Relaxed structures: CdZn3SnO6

One point defect at a time was put into CdZn3SnO6: O vacancy (next to 1 Zn); Zn vacancy (site 3 of 3); Cd-on-Zn antisite (site 3 of 3). The perfect cell has 33 atoms. Its lattice was held, and the atoms relaxed.

CdZn3SnO6 (R3m), relaxed in PBEsol:
{"group": "R3m", "cell": {"a": 3.381, "c": 41.829}, "sites": [["Cd", "3a", 0, 0, 0.8704], ["O", "3a", 0, 0, 0.0647], ["O", "3a", 0, 0, 0.1834], ["O", "3a", 0, 0, 0.3166], ["O", "3a", 0, 0, 0.6905], ["O", "3a", 0, 0, 0.7913], ["O", "3a", 0, 0, 0.924], ["Sn", "3a", 0, 0, 0.0103], ["Zn", "3a", 0, 0, 0.1362], ["Zn", "3a", 0, 0, 0.269], ["Zn", "3a", 0, 0, 0.7437]]}

CdZn3SnO6 (R3m), relaxed in r2SCAN+D3(BJ):
{"group": "R3m", "cell": {"a": 3.372, "c": 41.692}, "sites": [["Cd", "3a", 0, 0, 0.8704], ["O", "3a", 0, 0, 0.0644], ["O", "3a", 0, 0, 0.1832], ["O", "3a", 0, 0, 0.3169], ["O", "3a", 0, 0, 0.6902], ["O", "3a", 0, 0, 0.7912], ["O", "3a", 0, 0, 0.9243], ["Sn", "3a", 0, 0, 0.0106], ["Zn", "3a", 0, 0, 0.136], ["Zn", "3a", 0, 0, 0.2692], ["Zn", "3a", 0, 0, 0.7436]]}

A neutral O vacancy (next to 1 Zn) in CdZn3SnO6 (R3m), 33-atom cell, relaxed in r2SCAN:
32
Lattice="-5.0729 -2.9288 0 5.0729 -2.9288 0 1.691 0.9763 13.9532" pbc="T T T"
O 3.381 -2.05 0.312
Sn 0.16 -5.727 0.6
Sn 1.527 -2.799 0.6
O -3.079 -1.891 1.01
O -0.308 -1.894 1.01
O 1.701 -2.698 2.64
O 5.067 -2.704 2.64
Zn 1.747 -4.737 3.263
Zn -0.048 -1.809 3.275
Zn 3.386 -1.847 3.34
O -1.686 -2.851 3.359
O 1.597 -4.737 5.238
O 3.39 -2.001 5.294
O 0.099 -1.814 5.256
Zn -1.695 -2.853 5.514
Zn 1.689 -2.855 5.805
Zn 5.095 -2.85 5.806
O -1.717 -2.936 7.515
O 1.715 -2.939 7.782
O 0.012 -0.007 7.784
Cd -3.326 -1.984 8.538
Cd -0.058 -2.006 8.471
Cd 3.4 -1.883 8.518
O -0.021 -2.329 10.712
O -3.435 -2.22 10.804
O 3.422 -2.213 10.789
Zn 1.741 -3.193 11.237
Zn -1.761 -3.204 11.271
Zn -0.012 -0.324 11.257
O 2.002 -2.933 13.259
O 3.069 -0.005 13.272
Sn 0.002 -1.813 13.592

A neutral O vacancy (next to 1 Zn) in CdZn3SnO6 (R3m), 33-atom cell, relaxed in PBEsol:
32
Lattice="-5.0709 -2.9277 0 5.0709 -2.9277 0 1.6903 0.9759 13.9429" pbc="T T T"
O 3.381 -2.053 0.291
Sn 0.16 -5.735 0.6
Sn 1.528 -2.808 0.6
O -3.075 -1.902 1.023
O -0.31 -1.905 1.023
O 1.704 -2.706 2.652
O 5.06 -2.711 2.652
Zn 1.742 -4.739 3.264
Zn 3.384 -1.85 3.344
Zn -0.046 -1.812 3.271
O -1.688 -2.853 3.376
O 1.594 -4.739 5.245
O 3.388 -2.003 5.302
O 0.099 -1.816 5.256
Zn -1.693 -2.852 5.512
Zn 1.685 -2.856 5.802
Zn 5.092 -2.856 5.806
O -1.712 -2.932 7.511
O 1.709 -2.936 7.781
O 0.011 -0.015 7.787
Cd -3.324 -1.984 8.524
Cd -0.06 -2.01 8.48
Cd 3.397 -1.882 8.502
O -0.018 -2.295 10.722
O -3.432 -2.197 10.786
O 3.422 -2.19 10.771
Zn 1.747 -3.175 11.221
Zn -0.01 -0.293 11.212
Zn -1.763 -3.185 11.253
O 2.01 -2.943 13.235
O 3.061 -0.017 13.247
Sn 0.003 -1.825 13.559

A neutral O vacancy (next to 1 Zn) in CdZn3SnO6 (R3m), 33-atom cell, relaxed in r2SCAN+D3(BJ):
32
Lattice="-5.0585 -2.9205 0 5.0585 -2.9205 0 1.6862 0.9735 13.8975" pbc="T T T"
O 3.371 -2.038 0.312
Sn 0.159 -5.711 0.594
Sn 1.522 -2.791 0.594
O -3.067 -1.886 1.005
O -0.31 -1.889 1.005
O 1.695 -2.69 2.631
O 5.053 -2.696 2.631
Zn 1.743 -4.719 3.249
O -1.681 -2.842 3.338
Zn -0.047 -1.799 3.263
Zn 3.376 -1.841 3.324
O 1.594 -4.721 5.22
O 0.098 -1.807 5.238
O 3.38 -1.992 5.274
Zn -1.69 -2.843 5.49
Zn 1.684 -2.843 5.784
Zn 5.081 -2.839 5.783
O -1.713 -2.924 7.482
O 1.712 -2.925 7.756
O 0.012 -0.002 7.754
Cd -0.059 -1.994 8.439
Cd -3.314 -1.975 8.509
Cd 3.392 -1.869 8.491
O -0.022 -2.336 10.67
O 3.413 -2.218 10.748
O -3.428 -2.225 10.763
Zn -1.757 -3.205 11.221
Zn 1.734 -3.194 11.185
Zn -0.013 -0.331 11.225
O 1.996 -2.926 13.201
O 3.06 -0.006 13.214
Sn 0.002 -1.809 13.533

A neutral Cd-on-Zn antisite (site 3 of 3) in CdZn3SnO6 (R3m), 33-atom cell, relaxed in r2SCAN:
33
Lattice="-5.0729 -2.9288 0 5.0729 -2.9288 0 1.691 0.9763 13.9532" pbc="T T T"
Sn -1.69 -2.932 0.511
Sn 1.689 -2.926 0.511
O 3.546 -2.053 0.925
O -3.549 -2.049 0.942
O -0.005 -1.76 0.925
O -1.686 -2.945 2.605
O 1.68 -2.916 2.605
Zn -3.402 -1.964 3.162
Zn -0.014 -1.962 3.235
Zn 3.367 -1.96 3.235
O -0.023 -0.013 3.279
O -3.151 -1.819 5.117
O 0.003 -2.194 5.241
O 3.175 -1.829 5.241
Cd 0.04 0.023 5.586
Zn 1.697 -2.964 5.769
Zn -1.718 -2.906 5.769
O 1.702 -3.043 7.765
O -1.785 -2.862 7.765
O 0.108 0.062 7.816
Cd 0.011 -1.957 8.403
Cd 3.383 -1.941 8.403
Cd -3.363 -1.941 8.847
O -0.001 -1.957 10.682
O 3.378 -1.951 10.682
Zn -1.587 -2.989 11.229
Zn 1.69 -2.809 11.229
O -3.384 -1.954 11.162
Zn -0.107 -0.062 11.223
O -1.564 -2.995 13.199
O 1.697 -2.786 13.199
O -0.135 -0.078 13.194
Sn -3.385 -1.954 13.801

A neutral Cd-on-Zn antisite (site 3 of 3) in CdZn3SnO6 (R3m), 33-atom cell, relaxed in PBEsol:
33
Lattice="-5.0709 -2.9277 0 5.0709 -2.9277 0 1.6903 0.9759 13.9429" pbc="T T T"
Sn -1.689 -2.931 0.508
Sn 1.689 -2.925 0.508
O 3.551 -2.055 0.938
O -0.004 -1.752 0.938
O -3.553 -2.052 0.951
O -1.687 -2.942 2.615
O 1.679 -2.917 2.615
Zn -3.4 -1.963 3.164
Zn -0.014 -1.961 3.231
Zn 3.366 -1.959 3.231
O -0.021 -0.012 3.296
O -3.155 -1.822 5.126
O 0.001 -2.191 5.241
O 3.175 -1.831 5.241
Cd 0.036 0.021 5.589
Zn 1.694 -2.961 5.769
Zn -1.717 -2.908 5.769
O 1.701 -3.037 7.762
O -1.779 -2.864 7.762
O 0.106 0.061 7.808
Cd 0.01 -1.955 8.402
Cd 3.383 -1.941 8.402
Cd -3.362 -1.941 8.832
O 0 -1.955 10.667
O 3.378 -1.95 10.667
O -3.382 -1.952 11.147
Zn -1.586 -2.988 11.207
Zn 1.69 -2.807 11.207
Zn -0.106 -0.061 11.201
O -1.559 -2.998 13.178
O 1.695 -2.779 13.178
O -0.137 -0.079 13.173
Sn -3.384 -1.954 13.767

A neutral Cd-on-Zn antisite (site 3 of 3) in CdZn3SnO6 (R3m), 33-atom cell, relaxed in r2SCAN+D3(BJ):
33
Lattice="-5.0585 -2.9205 0 5.0585 -2.9205 0 1.6862 0.9735 13.8975" pbc="T T T"
Sn -1.685 -2.924 0.507
Sn 1.684 -2.918 0.507
O 3.543 -2.052 0.916
O -3.547 -2.048 0.935
O -0.006 -1.746 0.916
O -1.681 -2.939 2.595
O 1.673 -2.907 2.595
Zn -3.397 -1.961 3.14
Zn -0.017 -1.958 3.225
Zn 3.354 -1.956 3.225
O -0.026 -0.015 3.276
O -3.137 -1.811 5.088
O 0.004 -2.187 5.232
O 3.166 -1.823 5.232
Cd 0.047 0.027 5.571
Zn 1.693 -2.96 5.749
Zn -1.717 -2.895 5.749
O 1.699 -3.051 7.741
O -1.793 -2.844 7.741
O 0.124 0.072 7.795
Cd 0.013 -1.951 8.351
Cd 3.375 -1.934 8.351
Cd -3.35 -1.934 8.852
O -0.001 -1.951 10.626
O 3.368 -1.945 10.626
Zn -1.573 -2.987 11.179
Zn 1.685 -2.79 11.179
O -3.375 -1.948 11.166
Zn -0.117 -0.068 11.172
O -1.547 -2.993 13.14
O 1.693 -2.764 13.14
O -0.149 -0.086 13.135
Sn -3.376 -1.949 13.715
